Relaxed structures: Al5N2P2As

Films of Al5N2P2As with (11-20) faces were cut to different thicknesses. Each has the bulk's composition, and bare surfaces. Indices refer to the conventional cell of the ordered crystal (R3m). The in-plane lattice was held at the bulk's, and all atoms relaxed.

The (11-20) surface of Al5N2P2As (R3m), 3.6 Å film, relaxed in PBEsol (VASP):
20
Lattice="15.0988 0.0007 0 -0.8441 6.1245 0 0 0 14.7849" pbc="T T F"
As 0.084 5.247 5.881
P 12.773 1.801 6.25
P 3.759 1.981 6.171
Al 2.908 0.002 7.03
Al 5.851 2.304 7.17
Al 11.685 0.07 7.375
Al 14.671 0.519 7.358
N 6.973 0.901 7.397
Al 8.759 1.179 7.371
N 9.485 2.841 7.399
Al 11.263 3.132 7.409
Al 14.249 3.581 7.427
N 6.551 3.964 7.388
Al 8.337 4.241 7.413
N 9.063 5.903 7.386
Al 5.428 5.366 7.615
Al 2.486 3.064 7.755
P 12.351 4.863 8.535
P 3.337 5.044 8.613
As 0.506 2.185 8.904

The (11-20) surface of Al5N2P2As (R3m), 5.4 Å film, relaxed in PBEsol (VASP):
30
Lattice="15.0988 0.0007 0 -0.8441 6.1245 0 0 0 16.5697" pbc="T T F"
As -0.024 5.34 5.939
P 3.941 1.728 6.122
P 12.008 2.696 6.11
Al 14.271 3.156 6.575
Al 2.293 5.74 6.611
Al 11.41 0.562 6.73
N 9.674 0.039 6.845
N 6.63 3.9 6.845
Al 6.108 2.136 6.942
Al 8.379 4.378 6.967
N 6.951 0.949 8.285
Al 8.889 1.088 8.285
As 0.556 2.098 8.285
Al 3.082 2.348 8.285
N 9.265 3.185 8.285
Al 11.173 3.357 8.285
P 3.499 4.645 8.285
Al 5.87 4.958 8.285
P 11.947 5.583 8.285
Al -0.776 5.849 8.285
Al 6.108 2.136 9.627
Al 8.379 4.378 9.603
N 9.674 0.039 9.725
N 6.63 3.9 9.724
Al 11.41 0.562 9.839
Al 14.271 3.156 9.995
Al 2.293 5.74 9.959
P 3.941 1.728 10.448
P 12.008 2.696 10.46
As -0.024 5.34 10.631

The (11-20) surface of Al5N2P2As (R3m), 7.1 Å film, relaxed in PBEsol (VASP):
40
Lattice="15.0988 0.0007 0 -0.8441 6.1245 0 0 0 18.3546" pbc="T T F"
As -0.004 5.305 5.759
P 4.003 1.764 6.011
P 11.958 2.638 5.993
Al 14.193 3.19 6.53
Al 2.254 5.843 6.628
Al 11.412 0.557 6.817
N 9.694 0.012 7.054
Al 6.035 2.172 7.142
N 6.609 3.918 7.094
Al 8.359 4.371 7.212
Al 2.956 2.497 7.988
Al 14.261 5.907 8.009
Al 11.166 3.347 8.134
As 0.516 2.128 8.177
N 6.949 0.987 8.321
Al 8.873 1.155 8.284
N 9.268 3.147 8.324
P 3.437 4.753 8.311
Al 5.812 5.073 8.31
P 11.925 5.548 8.293
N 9.69 0.085 10.031
P 3.86 1.69 10.044
Al 6.234 2.011 10.044
N 6.526 4.05 10.033
P 12.347 2.486 10.061
Al 8.451 4.217 10.07
Al 11.588 0.284 10.22
As 0.094 5.19 10.178
Al 14.683 2.845 10.346
Al 2.533 5.56 10.367
Al 8.781 1.309 11.143
Al 5.613 5.235 11.212
N 7.031 0.856 11.261
N 9.272 3.074 11.3
Al 10.989 3.62 11.537
Al 2.676 2.781 11.727
Al 14.615 0.128 11.825
P 3.581 4.827 12.343
P 11.536 5.7 12.362
As 0.418 2.243 12.595
